Relaxed structures: PbO2

In PbO2, one Pb atom in 8 was replaced by Cr or Pt. All runs used one cell of 24 atoms, in which the atoms and the lattice relaxed.

PbO2 (Pbcn), relaxed in HISS:
{"group": "Pbcn", "cell": {"a": 4.937, "b": 5.907, "c": 5.376}, "sites": [["O", "8d", 0.2292, 0.1025, 0.5754], ["Pb", "4c", 0, 0.1754, 0.25]]}

Cr substituting for Pb in PbO2 (Pbcn), 1 in 8, relaxed in r2SCAN (doubtful):
24
Lattice="-5.1109 0 -5.4732 4.9695 0 -5.3457 5.0402 -5.9538 0.0638" pbc="T T T"
Pb 2.396 -4.154 -9.435
Pb -0.099 -1.066 -9.368
O 3.589 -2.377 -8.492
O 3.95 -5.342 -8.114
O 1.266 -3.473 -7.644
O 1.007 -0.528 -7.638
O 6.054 -3.827 -7.456
Pb 2.451 -1.801 -6.778
Cr 4.952 -4.861 -6.698
O 3.85 -3.827 -5.94
O -1.443 -3.473 -5.88
O -1.184 -0.528 -5.886
O 3.784 -0.526 -5.638
O 5.953 -5.342 -5.282
O 1.119 -5.371 -5.004
O 1.399 -2.44 -4.975
O 6.314 -2.377 -4.904
Pb -0.078 -1.066 -4.155
Pb 2.467 -4.088 -4.025
O 3.535 -2.44 -3.075
O 3.815 -5.371 -3.046
O 1.15 -0.526 -2.412
Pb 5.023 -4.84 -1.289
Pb 2.483 -1.801 -1.273

Cr substituting for Pb in PbO2 (Pbcn), 1 in 8, relaxed in PBEsol:
24
Lattice="-5.1268 0 -5.4672 4.9778 0 -5.3331 5.0523 -5.9458 0.067" pbc="T T T"
Pb 2.396 -4.161 -9.417
Pb -0.104 -1.078 -9.353
O 3.599 -2.398 -8.466
O 3.956 -5.341 -8.089
O 1.252 -3.444 -7.655
O 1 -0.507 -7.625
O 6.058 -3.812 -7.437
Pb 2.454 -1.781 -6.765
Cr 4.959 -4.854 -6.683
O 3.861 -3.812 -5.929
O -1.186 -0.507 -5.876
O -1.438 -3.444 -5.845
O 3.766 -0.491 -5.599
O 5.962 -5.341 -5.277
O 1.138 -5.398 -5.019
O 1.388 -2.46 -4.977
O 6.32 -2.398 -4.901
Pb -0.082 -1.078 -4.148
Pb 2.47 -4.097 -4.017
O 3.552 -2.46 -3.056
O 3.802 -5.398 -3.014
O 1.174 -0.491 -2.434
Pb 5.034 -4.818 -1.283
Pb 2.487 -1.781 -1.268

Cr substituting for Pb in PbO2 (Pbcn), 1 in 8, relaxed in r2SCAN+rVV10:
24
Lattice="-5.1041 0 -5.4534 4.951 0 -5.3152 5.0275 -5.8992 0.0691" pbc="T T T"
Pb 2.38 -4.141 -9.388
Pb -0.107 -1.071 -9.315
O 3.577 -2.376 -8.448
O 3.933 -5.287 -8.081
O 1.242 -3.42 -7.624
O 1 -0.507 -7.598
O 6.039 -3.768 -7.419
Cr 4.932 -4.805 -6.661
Pb 2.45 -1.78 -6.742
O 3.825 -3.768 -5.904
O -1.191 -0.507 -5.863
O -1.434 -3.42 -5.837
O 3.757 -0.504 -5.59
O 5.931 -5.287 -5.242
O 1.124 -5.351 -4.997
O 1.387 -2.432 -4.955
O 6.286 -2.376 -4.875
Pb -0.084 -1.071 -4.145
Pb 2.456 -4.07 -4.004
O 3.526 -2.432 -3.052
O 3.789 -5.351 -3.01
O 1.156 -0.504 -2.418
Pb 5.008 -4.784 -1.277
Pb 2.462 -1.78 -1.266

Cr substituting for Pb in PbO2 (Pbcn), 1 in 8, relaxed in HISS:
24
Lattice="-5.0439 0 -5.4607 4.8685 0 -5.2999 4.9562 -5.8947 0.0804" pbc="T T T"
Pb 2.325 -4.113 -9.375
Pb -0.119 -1.037 -9.342
O 3.501 -2.305 -8.41
O 3.884 -5.336 -7.992
O 0.991 -0.566 -7.633
O 1.24 -3.449 -7.494
O 5.916 -3.829 -7.407
Pb 2.361 -1.794 -6.723
Cr 4.847 -4.837 -6.645
O -1.459 -3.449 -5.956
O 3.778 -3.829 -5.883
O -1.21 -0.566 -5.818
O 3.732 -0.571 -5.647
O 5.809 -5.336 -5.298
O 1.025 -5.233 -4.917
O 1.387 -2.359 -4.897
O 6.192 -2.305 -4.88
Pb -0.1 -1.037 -4.109
Pb 2.412 -4.02 -3.995
O 3.8 -5.233 -3.073
O 3.438 -2.359 -3.093
O 1.093 -0.571 -2.343
Pb 4.934 -4.805 -1.265
Pb 2.463 -1.794 -1.267

Pt substituting for Pb in PbO2 (Pbcn), 1 in 8, relaxed in r2SCAN:
24
Lattice="-5.0354 0 -5.4992 4.9215 0 -5.394 4.9784 -5.8988 0.0526" pbc="T T T"
Pb 2.39 -4.022 -9.505
Pb -0.097 -1.031 -9.469
O 3.526 -2.334 -8.586
O 3.813 -5.259 -8.42
O 1.234 -3.471 -7.769
O 1.062 -0.493 -7.682
Pt 4.907 -4.993 -6.756
Pb 2.502 -1.925 -6.765
O -1.205 -0.493 -5.934
O 3.716 -3.611 -5.845
O -1.377 -3.471 -5.847
O 3.726 -0.532 -5.716
O 1.123 -5.365 -5.085
O 6.002 -5.259 -5.091
O 1.312 -2.414 -5.043
O 6.288 -2.334 -4.925
Pb 2.446 -4.055 -4.059
Pb -0.046 -1.031 -4.147
O 3.581 -2.414 -3.075
O 3.77 -5.365 -3.033
O 1.167 -0.532 -2.401
O 1.177 -3.611 -2.272
Pb 2.391 -1.925 -1.352
Pb 4.964 -4.846 -1.309

Pt substituting for Pb in PbO2 (Pbcn), 1 in 8, relaxed in PBEsol:
24
Lattice="-5.0754 0 -5.5239 4.9262 0 -5.3867 5.0008 -5.8839 0.0686" pbc="T T T"
Pb 2.37 -4.027 -9.512
Pb -0.131 -1.04 -9.484
O 3.522 -2.349 -8.582
O 3.801 -5.257 -8.388
O 1.205 -3.43 -7.786
O 1.041 -0.461 -7.697
Pt 4.908 -4.975 -6.751
Pb 2.495 -1.901 -6.768
O -1.391 -3.43 -5.852
O -1.227 -0.461 -5.941
O 3.749 -3.598 -5.845
O 3.706 -0.502 -5.687
O 1.128 -5.382 -5.114
O 6.014 -5.257 -5.113
O 1.301 -2.439 -5.054
O 6.293 -2.349 -4.919
Pb -0.055 -1.04 -4.154
Pb 2.444 -4.069 -4.057
O 3.588 -2.439 -3.06
O 3.761 -5.382 -3.001
O 1.182 -0.502 -2.428
O 1.14 -3.598 -2.269
Pb 4.982 -4.817 -1.295
Pb 2.394 -1.901 -1.347

Pt substituting for Pb in PbO2 (Pbcn), 1 in 8, relaxed in r2SCAN+rVV10:
24
Lattice="-5.0364 0 -5.4762 4.9175 0 -5.3668 4.9769 -5.8508 0.0547" pbc="T T T"
Pb 2.384 -4.01 -9.46
Pb -0.1 -1.041 -9.426
O 3.525 -2.333 -8.538
O 3.81 -5.222 -8.378
O 1.222 -3.422 -7.743
O 1.062 -0.48 -7.654
Pt 4.903 -4.942 -6.722
Pb 2.498 -1.892 -6.733
O -1.211 -0.48 -5.9
O 3.716 -3.568 -5.81
O -1.371 -3.422 -5.811
O 3.709 -0.506 -5.672
O 1.13 -5.342 -5.075
O 5.995 -5.222 -5.066
O 1.306 -2.41 -5.025
O 6.28 -2.333 -4.907
Pb -0.048 -1.041 -4.128
Pb 2.444 -4.04 -4.039
O 3.582 -2.41 -3.052
O 3.758 -5.342 -3.003
O 1.178 -0.506 -2.406
O 1.172 -3.568 -2.268
Pb 4.962 -4.788 -1.301
Pb 2.39 -1.892 -1.344

Pt substituting for Pb in PbO2 (Pbcn), 1 in 8, relaxed in HISS:
24
Lattice="-4.9024 0 -5.3868 4.8401 0 -5.3283 4.8713 -5.8435 0.0292" pbc="T T T"
Pb 2.381 -3.964 -9.361
Pb -0.047 -0.999 -9.32
O 3.479 -2.28 -8.468
O 3.771 -5.186 -8.343
O 1.255 -3.486 -7.64
O 1.062 -0.542 -7.548
Pt 4.832 -4.959 -6.668
Pb 2.47 -1.936 -6.668
O 3.599 -3.6 -5.775
O -1.333 -3.486 -5.754
O -1.14 -0.542 -5.846
O 3.696 -0.569 -5.68
O 1.1 -5.266 -4.974
O 5.894 -5.186 -4.992
O 1.313 -2.337 -4.95
O 6.186 -2.28 -4.867
Pb -0.03 -0.999 -4.074
Pb 2.412 -3.975 -4.004
O 3.512 -2.337 -3.057
O 3.725 -5.266 -3.033
O 1.129 -0.569 -2.327
O 1.226 -3.6 -2.233
Pb 4.863 -4.822 -1.31
Pb 2.354 -1.936 -1.339
